Relaxed structures: ScHO2

Sheets with different numbers of (010) layers were taken from layered ScHO2, stacked as in the bulk. Indices refer to the conventional cell of the ordered crystal (Cmc21). Each sheet stands free in vacuum, and its atoms and in-plane lattice relaxed.

ScHO2 (Cmc21), relaxed in vdW-DF-cx (SIESTA):
{"group": "Cmc2_1", "cell": {"a": 3.24, "b": 12.607, "c": 4.025}, "sites": [["H", "4a", 0, 0.0121, 0.5547], ["O", "4a", 0, 0.0654, 0.7517], ["O", "4a", 0, 0.2867, 0.7518], ["Sc", "4a", 0, 0.3261, 0.2524]]}

A sheet of ScHO2 (Cmc21), 1 layer, relaxed in r2SCAN+D3(BJ) (VASP):
8
Lattice="4.003 0 0 0 3.2656 0 0 0 19.0556" pbc="T T F"
H 1.594 0 6.382
O 1.077 0 7.193
Sc 1.044 1.633 8.559
O 3.047 1.633 9.11
O 1.046 0 9.946
Sc 3.045 0 10.496
O 3.079 1.633 11.863
H 3.595 1.633 12.673

A sheet of ScHO2 (Cmc21), 1 layer, relaxed in vdW-DF-cx (SIESTA):
8
Lattice="3.9902 0 0 0 3.2563 0 0 0 19.0556" pbc="T T F"
H 1.681 0 6.454
O 1.039 0 7.198
Sc 1.011 1.628 8.557
O 3.01 1.628 9.1
O 1.015 0 9.956
Sc 3.007 0 10.498
O 3.034 1.628 11.858
H 3.676 1.628 12.602

A sheet of ScHO2 (Cmc21), 2 layers, relaxed in r2SCAN+D3(BJ) (VASP):
16
Lattice="4.0156 0 0 0 3.2559 0 0 0 25.4976" pbc="T T F"
H 1.626 0 6.417
O 1.059 0 7.194
Sc 1.019 1.628 8.559
O 3.03 1.628 9.086
O 1.021 0 9.963
Sc 3.026 0 10.489
O 3.043 1.628 11.864
H 3.76 1.628 12.553
H 1.752 1.628 12.945
O 1.035 1.628 13.634
Sc 1.019 0 15.009
O 3.028 0 15.534
O 1.023 1.628 16.411
Sc 3.027 1.628 16.938
O 3.067 0 18.303
H 3.634 0 19.08

A sheet of ScHO2 (Cmc21), 2 layers, relaxed in vdW-DF-cx (SIESTA):
16
Lattice="4.0068 0 0 0 3.247 0 0 0 25.4976" pbc="T T F"
H 1.709 0 6.538
O 1.035 0 7.253
Sc 0.999 1.624 8.612
O 3.007 1.624 9.133
O 1 0 10.026
Sc 3.002 0 10.545
O 3.003 1.624 11.915
H 3.789 1.624 12.593
H 1.786 1.624 12.904
O 1 1.624 13.582
Sc 0.998 0 14.953
O 3.004 0 15.472
O 1.004 1.624 16.364
Sc 3.002 1.624 16.886
O 3.038 0 18.245
H 3.713 0 18.96
